Relaxed structures: CoCu2

Films of CoCu2 with (001) faces were cut to different thicknesses. Each has the bulk's composition, and bare surfaces. Indices refer to the conventional cell of the ordered crystal (P2/m). On the cubic axes of the simpler crystal in which Co and Cu aren't told apart, (001) is of the type {111}. The in-plane lattice was held at the bulk's, and all atoms relaxed.

CoCu2 (P2/m), spin-polarized, relaxed in PBEsol:
{"group": "P2/m", "cell": {"a": 4.408, "b": 2.44, "c": 6.161, "beta": 91.83}, "sites": [["Co", "2m", 0.3471, 0, 0.3403], ["Cu", "1a", 0, 0, 0], ["Cu", "1e", 0.5, 0.5, 0], ["Cu", "2n", 0.1562, 0.5, 0.6677]]}

The (001) surface of CoCu2 (P2/m), 6.2 Å film, spin-polarized, relaxed in r2SCAN:
6
Lattice="4.4574 0 0 0 2.4462 0 0 0 17.191" pbc="T T F"
Co 2.797 0 6.507
Cu 0.576 1.223 6.522
Cu 4.259 0 8.596
Cu 2.03 1.223 8.596
Co 1.263 0 10.684
Cu 3.484 1.223 10.669

The (001) surface of CoCu2 (P2/m), 6.2 Å film, spin-polarized, relaxed in PBEsol:
6
Lattice="4.4085 0 0 0 2.4403 0 0 0 17.191" pbc="T T F"
Cu 0.573 1.22 6.513
Co 2.777 0 6.585
Cu 4.212 0 8.596
Cu 2.008 1.22 8.596
Co 1.239 0 10.606
Cu 3.443 1.22 10.678

The (001) surface of CoCu2 (P2/m), 12.3 Å film, spin-polarized, relaxed in r2SCAN:
12
Lattice="4.4574 0 0 0 2.4462 0 0 0 23.3487" pbc="T T F"
Co 2.918 0 6.549
Cu 0.691 1.223 6.483
Cu 4.35 0 8.571
Cu 2.093 1.223 8.588
Cu 3.528 1.223 10.625
Co 1.302 0 10.693
Co 2.56 0 12.656
Cu 0.334 1.223 12.724
Cu 3.969 0 14.777
Cu 1.768 1.223 14.761
Co 0.943 0 16.8
Cu 3.17 1.223 16.866

The (001) surface of CoCu2 (P2/m), 12.3 Å film, spin-polarized, relaxed in PBEsol:
12
Lattice="4.4085 0 0 0 2.4403 0 0 0 23.3487" pbc="T T F"
Cu 0.569 1.22 6.513
Co 2.767 0 6.591
Cu 4.222 0 8.583
Cu 2.003 1.22 8.617
Cu 3.461 1.22 10.639
Co 1.262 0 10.693
Co 2.557 0 12.656
Cu 0.358 1.22 12.71
Cu 1.816 1.22 14.732
Cu 4.005 0 14.766
Co 1.052 0 16.758
Cu 3.25 1.22 16.836

The (001) surface of CoCu2 (P2/m), 18.5 Å film, spin-polarized, relaxed in r2SCAN:
18
Lattice="4.4574 0 0 0 2.4462 0 0 0 29.5063" pbc="T T F"
Cu 0.694 1.223 6.443
Co 2.921 0 6.506
Cu 4.373 0 8.53
Cu 2.114 1.223 8.551
Cu 3.562 1.223 10.587
Co 1.335 0 10.661
Co 2.607 0 12.636
Cu 0.382 1.223 12.695
Cu 4.06 0 14.753
Cu 1.831 1.223 14.753
Cu 3.281 1.223 16.811
Co 1.056 0 16.87
Co 2.328 0 18.846
Cu 0.101 1.223 18.919
Cu 3.748 0 20.977
Cu 1.549 1.223 20.955
Co 0.742 0 23
Cu 2.969 1.223 23.064

The (001) surface of CoCu2 (P2/m), 18.5 Å film, spin-polarized, relaxed in PBEsol:
18
Lattice="4.4085 0 0 0 2.4403 0 0 0 29.5063" pbc="T T F"
Cu 0.575 1.22 6.513
Co 2.773 0 6.59
Cu 4.229 0 8.584
Cu 2.01 1.22 8.617
Cu 3.471 1.22 10.642
Co 1.273 0 10.694
Co 2.56 0 12.659
Cu 0.368 1.22 12.71
Cu 4.016 0 14.753
Cu 1.811 1.22 14.753
Co 1.062 0 16.847
Cu 3.255 1.22 16.796
Co 2.35 0 18.813
Cu 0.152 1.22 18.864
Cu 3.802 0 20.922
Cu 1.612 1.22 20.89
Co 0.85 0 22.916
Cu 3.048 1.22 22.993
